Relaxed structures: FeNi2TeO6

Biaxial strain was applied to FeNi2TeO6 in the (0001) plane. Positive strain is tensile. Indices refer to the conventional cell of the ordered crystal (R3). The atoms and the rest of the lattice relaxed, so that the only stress is the imposed one.

FeNi2TeO6 (R3), spin-polarized, not the ground state, relaxed in PBE (VASP):
{"group": "R3", "cell": {"a": 5.229, "c": 13.92}, "sites": [["Fe", "3a", 0, 0, 0.0039], ["Ni", "3a", 0, 0, 0.2125], ["Ni", "3a", 0, 0, 0.5085], ["O", "9b", 0.0323, 0.6755, 0.7808], ["O", "9b", 0.034, 0.367, 0.2835], ["Te", "3a", 0, 0, 0.7136]]}

FeNi2TeO6 (R3), -1% biaxial strain in the (0001) plane, spin-polarized, not the ground state, relaxed in PBE (VASP):
{"group": "R3", "cell": {"a": 5.177, "c": 14.063}, "sites": [["Fe", "3a", 0, 0, 0.0038], ["Ni", "3a", 0, 0, 0.2119], ["Ni", "3a", 0, 0, 0.5096], ["O", "9b", 0.0318, 0.6752, 0.7807], ["O", "9b", 0.0339, 0.3655, 0.2836], ["Te", "3a", 0, 0, 0.7134]]}

FeNi2TeO6 (R3), +1% biaxial strain in the (0001) plane, spin-polarized, not the ground state, relaxed in PBE (VASP):
{"group": "R3", "cell": {"a": 5.281, "c": 13.784}, "sites": [["Fe", "3a", 0, 0, 0.0041], ["Ni", "3a", 0, 0, 0.213], ["Ni", "3a", 0, 0, 0.5073], ["O", "9b", 0.0009, 0.2992, 0.6169], ["O", "9b", 0.0328, 0.6756, 0.7809], ["Te", "3a", 0, 0, 0.7138]]}

FeNi2TeO6 (R3), +2% biaxial strain in the (0001) plane, spin-polarized, not the ground state, relaxed in PBE (VASP):
{"group": "R3", "cell": {"a": 5.334, "c": 13.652}, "sites": [["Fe", "3a", 0, 0, 0.0043], ["Ni", "3a", 0, 0, 0.2133], ["Ni", "3a", 0, 0, 0.5063], ["O", "9b", 0.0021, 0.299, 0.6169], ["O", "9b", 0.0332, 0.6756, 0.781], ["Te", "3a", 0, 0, 0.7139]]}

FeNi2TeO6 (R3), +2% biaxial strain in the (0001) plane, other dimensions held, spin-polarized, not the ground state, relaxed in PBE (VASP):
{"group": "R3", "cell": {"a": 5.334, "c": 13.92}, "sites": [["Fe", "3a", 0, 0, 0.0047], ["Ni", "3a", 0, 0, 0.2122], ["Ni", "3a", 0, 0, 0.5073], ["O", "9b", 0.0032, 0.2993, 0.6173], ["O", "9b", 0.0329, 0.6761, 0.7807], ["Te", "3a", 0, 0, 0.7133]]}
